Relaxed structures: Co5Pd2

In Co5Pd2, the spins of the Co atoms were started parallel, alternating in sign from one plane of Co to the next, or absent. The atoms, the lattice and the sizes of the moments relaxed in each state.

Co5Pd2 (started in Immm), spins alternating (110) planes, relaxed in PBEsol (VASP):
{"group": "C2/m", "cell": {"a": 4.267, "b": 18.417, "c": 2.562, "beta": 126.52}, "sites": [["Co", "2a", 0, 0, 0], ["Co", "4g", 0, 0.1277, 0], ["Co", "4g", 0, 0.4358, 0], ["Pd", "4g", 0, 0.2953, 0]]}

Co5Pd2 (Immm), no spin, relaxed in PBEsol (VASP):
{"group": "Immm", "cell": {"a": 2.536, "b": 3.382, "c": 18.471}, "sites": [["Co", "2a", 0, 0, 0], ["Co", "4i", 0, 0, 0.1263], ["Co", "4i", 0, 0, 0.4355], ["Pd", "4i", 0, 0, 0.296]]}
